Relaxed structures: P4N6O

In P4N6O, one P atom in 16 (next to 4 N) was replaced by Ge, As or Sb. All runs used one cell of 44 atoms, in which the atoms and the lattice relaxed.

P4N6O (Pnnm), relaxed in r2SCAN:
{"group": "Pnnm", "cell": {"a": 6.115, "b": 6.859, "c": 6.839}, "sites": [["N", "4g", 0.1022, 0.137, 0], ["N", "8h", 0.1754, 0.8794, 0.2986], ["O", "2c", 0, 0.5, 0], ["P", "4e", 0, 0, 0.1859], ["P", "4g", 0.2057, 0.36, 0]]}

Ge substituting for P (next to 4 N) in P4N6O (Pnnm), 1 in 16, spin-polarized, relaxed in r2SCAN:
44
Lattice="-6.1987 0.0211 -6.8795 6.1987 -0.0211 -6.8795 6.2225 -6.8859 0" pbc="T T T"
Ge 0 0 -12.451
N 4.876 -6.149 -11.655
N 1.346 -0.737 -11.655
P 3.111 -3.443 -11.596
P 4.268 -5.944 -10.259
N 3.676 -4.41 -10.303
N 2.547 -2.476 -10.303
P 1.954 -0.942 -10.259
O 2.985 -6.832 -10.003
O 3.238 -0.053 -10.003
N 5.162 -6.076 -8.961
P 3.111 -3.443 -9.05
N 1.061 -0.81 -8.961
N 8.227 -4.271 -8.277
N 1.934 -4.096 -8.297
N 4.289 -2.79 -8.297
N -2.004 -2.615 -8.277
P 0 0 -8.147
N 0.734 -5.921 -6.998
N 5.489 -0.965 -6.998
N 6.817 -5.919 -6.888
P 1.262 -4.383 -6.929
P 7.502 -4.386 -6.889
P -1.28 -2.5 -6.889
P 4.961 -2.502 -6.929
N -0.594 -0.967 -6.888
O -0.064 -3.495 -6.835
O 6.286 -3.391 -6.835
P 0 0 -5.599
N 8.242 -4.286 -5.508
N 2.001 -4.218 -5.548
N 4.222 -2.667 -5.548
N -2.019 -2.6 -5.508
N 5.065 -6.154 -4.844
P 3.111 -3.443 -4.774
N 1.158 -0.732 -4.844
N 3.717 -4.398 -3.482
N 2.505 -2.487 -3.482
P 4.445 -5.895 -3.424
P 1.777 -0.991 -3.424
P 3.111 -3.443 -2.195
N 5.308 -5.896 -2.127
N 0.914 -0.99 -2.127
P 0 0 -1.314

Ge substituting for P (next to 4 N) in P4N6O (Pnnm), 1 in 16, spin-polarized, relaxed in PBEsol:
44
Lattice="-6.2097 0.0213 -6.9008 6.2097 -0.0213 -6.9008 6.2337 -6.9157 0" pbc="T T T"
Ge 0 0 -12.459
N 4.873 -6.115 -11.734
N 1.361 -0.801 -11.734
P 3.117 -3.458 -11.63
P 4.313 -5.963 -10.303
N 3.682 -4.428 -10.335
N 2.552 -2.488 -10.335
P 1.921 -0.953 -10.303
O 3.021 -6.879 -10.039
O 3.213 -0.037 -10.039
P 3.117 -3.458 -9.085
N 5.172 -6.073 -8.976
N 1.061 -0.843 -8.976
N 8.242 -4.295 -8.302
N 1.949 -4.131 -8.317
N 4.284 -2.785 -8.317
N -2.008 -2.621 -8.302
P 0 0 -8.188
N 0.725 -5.944 -7.011
N 5.508 -0.972 -7.011
N 6.837 -5.951 -6.908
P 1.259 -4.407 -6.946
P 7.515 -4.417 -6.908
O -0.053 -3.497 -6.859
O 6.287 -3.419 -6.859
P -1.281 -2.499 -6.908
P 4.975 -2.509 -6.946
N -0.603 -0.965 -6.908
N 2.014 -4.248 -5.564
N 4.219 -2.668 -5.564
P 0 0 -5.623
N 8.251 -4.304 -5.521
N -2.017 -2.611 -5.521
N 5.076 -6.177 -4.857
N 1.158 -0.739 -4.857
P 3.117 -3.458 -4.778
N 3.73 -4.414 -3.489
N 2.504 -2.502 -3.489
P 4.438 -5.931 -3.436
P 1.796 -0.984 -3.436
P 3.117 -3.458 -2.197
N 5.307 -5.933 -2.129
N 0.926 -0.983 -2.129
P 0 0 -1.307

Ge substituting for P (next to 4 N) in P4N6O (Pnnm), 1 in 16, spin-polarized, relaxed in HSE06:
44
Lattice="-6.2028 0.024 -6.8742 6.2028 -0.024 -6.8742 6.2299 -6.8917 0" pbc="T T T"
Ge 0 0 -12.462
N 4.945 -6.099 -11.621
P 3.115 -3.446 -11.582
N 1.285 -0.793 -11.621
N 3.67 -4.416 -10.29
N 2.56 -2.476 -10.29
P 4.277 -5.942 -10.243
P 1.953 -0.95 -10.243
O 3.011 -6.852 -10.057
O 3.219 -0.04 -10.057
P 3.115 -3.446 -9.038
N 5.155 -6.105 -8.947
N 1.075 -0.786 -8.947
N 8.229 -4.26 -8.264
N 1.935 -4.088 -8.285
N 4.295 -2.804 -8.285
N -2 -2.631 -8.264
P 0 0 -8.13
N 0.732 -5.918 -6.998
N 5.498 -0.973 -6.998
N 6.825 -5.925 -6.88
P 1.264 -4.38 -6.919
P 7.505 -4.389 -6.88
P -1.275 -2.503 -6.88
P 4.966 -2.512 -6.919
N -0.595 -0.967 -6.88
O -0.052 -3.486 -6.819
O 6.282 -3.406 -6.819
P 0 0 -5.596
N 8.248 -4.281 -5.504
N 2.012 -4.226 -5.545
N 4.217 -2.666 -5.545
N -2.018 -2.611 -5.504
N 5.084 -6.148 -4.84
P 3.115 -3.446 -4.766
N 1.146 -0.744 -4.84
N 3.723 -4.398 -3.477
N 2.507 -2.494 -3.477
P 4.449 -5.897 -3.431
P 1.781 -0.995 -3.431
P 3.115 -3.446 -2.192
N 5.287 -5.929 -2.123
N 0.943 -0.963 -2.123
P 0 0 -1.321

As substituting for P (next to 4 N) in P4N6O (Pnnm), 1 in 16, relaxed in r2SCAN:
44
Lattice="-6.1433 0.0214 -6.874 6.1433 -0.0214 -6.874 6.1674 -6.9044 0" pbc="T T T"
As 0 0 -12.424
N 4.991 -5.941 -11.69
N 1.177 -0.963 -11.69
P 3.084 -3.452 -11.579
P 4.323 -5.921 -10.27
N 3.664 -4.41 -10.29
N 2.503 -2.494 -10.29
P 1.845 -0.983 -10.27
O 9.236 -6.886 -10.237
O -3.069 -0.019 -10.237
P 3.084 -3.452 -9.034
N 5.099 -6.074 -8.923
N 1.069 -0.83 -8.923
N 8.146 -4.283 -8.256
N 1.962 -4.201 -8.271
N 4.206 -2.703 -8.271
N -1.979 -2.621 -8.256
P 0 0 -8.144
N 6.786 -5.956 -6.872
N 0.688 -5.928 -6.95
P 1.268 -4.386 -6.892
P 7.428 -4.422 -6.869
P -1.261 -2.482 -6.869
P 4.899 -2.518 -6.892
N 5.48 -0.977 -6.95
N -0.618 -0.948 -6.872
O 6.175 -3.455 -6.836
O -0.007 -3.449 -6.836
P 0 0 -5.597
N 2.01 -4.277 -5.513
N 8.153 -4.293 -5.487
N -1.986 -2.612 -5.487
N 4.157 -2.627 -5.513
N 5.065 -6.105 -4.83
N 1.102 -0.8 -4.83
P 3.084 -3.452 -4.73
N 3.712 -4.391 -3.452
N 2.455 -2.513 -3.452
P 4.364 -5.921 -3.444
P 1.803 -0.983 -3.444
P 3.084 -3.452 -2.169
N 5.129 -6.032 -2.087
N 1.038 -0.872 -2.087
P 0 0 -1.315

As substituting for P (next to 4 N) in P4N6O (Pnnm), 1 in 16, relaxed in PBEsol:
44
Lattice="-6.1509 0.0219 -6.9031 6.1509 -0.0219 -6.9031 6.1754 -6.9319 0" pbc="T T T"
As 0 0 -12.475
N 5.009 -5.937 -11.743
N 1.166 -0.995 -11.743
P 3.088 -3.466 -11.628
O 9.236 -6.904 -10.291
P 4.336 -5.941 -10.316
N 3.67 -4.427 -10.333
N 2.506 -2.505 -10.333
P 1.84 -0.991 -10.316
O -3.06 -0.028 -10.291
P 3.088 -3.466 -9.072
N 5.107 -6.089 -8.958
N 1.068 -0.843 -8.958
N 8.155 -4.307 -8.293
N 1.96 -4.222 -8.309
N 4.216 -2.71 -8.309
N -1.98 -2.625 -8.293
P 0 0 -8.178
N 0.694 -5.954 -6.981
N 5.482 -0.978 -6.981
N 6.797 -5.982 -6.901
P 1.273 -4.406 -6.919
P 7.441 -4.442 -6.897
O -0.008 -3.464 -6.853
O 6.184 -3.468 -6.853
P -1.265 -2.49 -6.897
P 4.903 -2.526 -6.919
N -0.622 -0.95 -6.901
P 0 0 -5.621
N 2.019 -4.309 -5.534
N 8.169 -4.325 -5.508
N -1.993 -2.607 -5.508
N 4.156 -2.623 -5.534
N 5.073 -6.12 -4.853
N 1.102 -0.812 -4.853
P 3.088 -3.466 -4.749
P 4.37 -5.943 -3.46
N 3.722 -4.405 -3.466
N 2.453 -2.527 -3.466
P 1.805 -0.989 -3.46
P 3.088 -3.466 -2.178
N 5.132 -6.053 -2.094
N 1.043 -0.879 -2.094
P 0 0 -1.32

As substituting for P (next to 4 N) in P4N6O (Pnnm), 1 in 16, relaxed in HSE06:
44
Lattice="-6.1519 0.0208 -6.8616 6.1519 -0.0208 -6.8616 6.1754 -6.8993 0" pbc="T T T"
As 0 0 -12.406
N 4.996 -5.956 -11.662
N 1.18 -0.943 -11.662
P 3.088 -3.45 -11.557
P 4.324 -5.922 -10.251
N 3.665 -4.409 -10.272
N 2.51 -2.49 -10.272
P 1.851 -0.978 -10.251
O 9.253 -6.885 -10.218
O -3.078 -0.014 -10.218
P 3.088 -3.45 -9.019
N 5.101 -6.083 -8.909
N 1.074 -0.816 -8.909
N 1.966 -4.191 -8.252
N 4.209 -2.708 -8.252
N 8.156 -4.269 -8.238
N -1.981 -2.631 -8.238
P 0 0 -8.128
N 0.68 -5.92 -6.936
N 6.788 -5.949 -6.859
P 1.267 -4.379 -6.88
P 7.434 -4.414 -6.857
P -1.259 -2.485 -6.857
P 4.908 -2.521 -6.88
N -0.613 -0.951 -6.859
N 5.495 -0.979 -6.936
O 6.181 -3.454 -6.829
O -0.006 -3.445 -6.829
P 0 0 -5.588
N 2.009 -4.261 -5.505
N 8.161 -4.276 -5.481
N -1.986 -2.623 -5.481
N 4.166 -2.638 -5.505
N 5.072 -6.11 -4.818
N 1.104 -0.789 -4.818
P 3.088 -3.45 -4.72
P 4.367 -5.922 -3.437
N 3.709 -4.392 -3.446
N 2.466 -2.507 -3.446
P 1.809 -0.978 -3.437
P 3.088 -3.45 -2.166
N 5.134 -6.037 -2.086
N 1.042 -0.862 -2.086
P 0 0 -1.312

Sb substituting for P (next to 4 N) in P4N6O (Pnnm), 1 in 16, relaxed in r2SCAN:
44
Lattice="-6.2321 0.0317 -6.8846 6.2321 -0.0317 -6.8846 6.268 -6.8851 0" pbc="T T T"
Sb 0 0 -12.324
N 4.614 -6.262 -11.703
N 1.654 -0.623 -11.703
P 3.134 -3.443 -11.613
N 3.685 -4.418 -10.314
N 2.583 -2.468 -10.314
P 4.234 -5.966 -10.21
P 2.034 -0.919 -10.21
O 2.933 -6.809 -9.867
O 3.335 -0.076 -9.867
P 3.134 -3.443 -9.071
N 5.194 -6.078 -8.979
N 1.074 -0.807 -8.979
N 8.282 -4.28 -8.291
N 1.944 -4.066 -8.318
N 4.324 -2.819 -8.318
N -2.014 -2.606 -8.291
P 0 0 -8.176
N 0.767 -5.904 -7.034
P 1.273 -4.348 -6.958
P 4.995 -2.537 -6.958
N 5.502 -0.981 -7.034
N 6.856 -5.915 -6.899
P 7.551 -4.394 -6.904
O -0.075 -3.508 -6.867
O 6.343 -3.377 -6.867
P -1.283 -2.491 -6.904
N -0.588 -0.97 -6.899
N 1.995 -4.182 -5.565
N 4.273 -2.703 -5.565
P 0 0 -5.612
N 8.269 -4.257 -5.516
N -2 -2.628 -5.516
N 5.087 -6.186 -4.848
P 3.134 -3.443 -4.785
N 1.181 -0.699 -4.848
N 3.73 -4.409 -3.495
N 2.538 -2.476 -3.495
P 4.505 -5.89 -3.42
P 1.763 -0.995 -3.42
P 3.134 -3.443 -2.203
N 5.415 -5.834 -2.148
N 0.853 -1.051 -2.148
P 0 0 -1.35

Sb substituting for P (next to 4 N) in P4N6O (Pnnm), 1 in 16, relaxed in PBEsol:
44
Lattice="-6.241 0.0328 -6.911 6.241 -0.0328 -6.911 6.2781 -6.9075 0" pbc="T T T"
Sb 0 0 -12.37
N 4.612 -6.278 -11.76
N 1.666 -0.63 -11.76
P 3.139 -3.454 -11.657
N 3.692 -4.432 -10.355
N 2.586 -2.476 -10.355
P 4.244 -5.986 -10.254
P 2.034 -0.921 -10.254
O 2.937 -6.831 -9.897
O 3.342 -0.076 -9.897
P 3.139 -3.454 -9.105
N 5.206 -6.09 -9.017
N 1.072 -0.817 -9.017
N 1.93 -4.062 -8.352
N 4.348 -2.845 -8.352
N 8.288 -4.295 -8.328
N -2.01 -2.612 -8.328
P 0 0 -8.21
N 0.778 -5.929 -7.065
N 5.501 -0.978 -7.065
P 1.274 -4.364 -6.98
P 5.004 -2.544 -6.98
N 6.866 -5.934 -6.929
P 7.567 -4.41 -6.929
O -0.087 -3.534 -6.862
O 6.365 -3.374 -6.862
P -1.289 -2.497 -6.929
N -0.588 -0.974 -6.929
N 2.005 -4.214 -5.583
N 4.273 -2.694 -5.583
P 0 0 -5.637
N 8.295 -4.298 -5.537
N -2.016 -2.61 -5.537
N 5.092 -6.202 -4.872
N 1.186 -0.706 -4.872
P 3.139 -3.454 -4.802
N 3.74 -4.421 -3.509
N 2.538 -2.487 -3.509
P 4.516 -5.907 -3.435
P 1.762 -1 -3.435
N 5.43 -5.842 -2.158
P 3.139 -3.454 -2.214
N 0.848 -1.066 -2.158
P 0 0 -1.358

Sb substituting for P (next to 4 N) in P4N6O (Pnnm), 1 in 16, relaxed in HSE06:
44
Lattice="-6.2364 0.0395 -6.8744 6.2364 -0.0395 -6.8744 6.2809 -6.902 0" pbc="T T T"
Sb 0 0 -12.322
N 4.685 -6.187 -11.692
N 1.596 -0.715 -11.692
P 3.14 -3.451 -11.587
N 3.679 -4.429 -10.29
N 2.602 -2.473 -10.29
P 4.262 -5.966 -10.204
P 2.018 -0.936 -10.204
O 2.982 -6.846 -9.905
O 3.299 -0.056 -9.905
P 3.14 -3.451 -9.051
N 5.207 -6.103 -8.968
N 1.074 -0.799 -8.968
N 8.282 -4.272 -8.271
N 1.946 -4.057 -8.295
N 4.335 -2.845 -8.295
N -2.001 -2.63 -8.271
P 0 0 -8.162
N 0.759 -5.901 -7.027
N 5.521 -1.001 -7.027
N 6.87 -5.933 -6.888
P 7.556 -4.406 -6.887
P 1.277 -4.348 -6.939
P 5.004 -2.554 -6.939
P -1.275 -2.496 -6.887
N -0.59 -0.969 -6.888
O -0.053 -3.492 -6.834
O 6.334 -3.41 -6.834
N 2.015 -4.206 -5.553
N 4.266 -2.696 -5.553
P 0 0 -5.606
N 8.279 -4.264 -5.506
N -1.998 -2.638 -5.506
N 5.11 -6.195 -4.839
P 3.14 -3.451 -4.77
N 1.171 -0.707 -4.839
N 3.742 -4.413 -3.486
N 2.539 -2.489 -3.486
P 4.504 -5.905 -3.424
P 1.777 -0.997 -3.424
P 3.14 -3.451 -2.197
N 5.397 -5.881 -2.144
N 0.884 -1.021 -2.144
P 0 0 -1.351
